Relaxed structures: LiSbO2

In LiSbO2, every Sb atom was replaced by As or La. Each began in the structure of LiSbO2, and the atoms and the lattice relaxed within its symmetry.

LiSbO2 (P4mm), relaxed in PBE+D3(BJ) (VASP):
{"group": "P4mm", "cell": {"a": 3.797, "c": 3.847}, "sites": [["Li", "1a", 0, 0, 0.1503], ["O", "2c", 0, 0.5, 0.0289], ["Sb", "1b", 0.5, 0.5, 0.7919]]}

LiLaO2 (P4/mmm), unstable to distortion according to a learned potential, relaxed in PBE+D3(BJ) (VASP):
{"group": "P4/mmm", "cell": {"a": 3.968, "c": 3.227}, "sites": [["La", "1d", 0.5, 0.5, 0.5], ["Li", "1a", 0, 0, 0], ["O", "2f", 0, 0.5, 0]]}

LiAsO2 (P4mm), held on the lattice of LiSbO2, relaxed in PBE+D3(BJ) (VASP):
{"group": "P4mm", "cell": {"a": 3.797, "c": 3.846}, "sites": [["As", "1b", 0.5, 0.5, 0.8369], ["Li", "1a", 0, 0, 0.133], ["O", "2c", 0, 0.5, 0.0151]]}
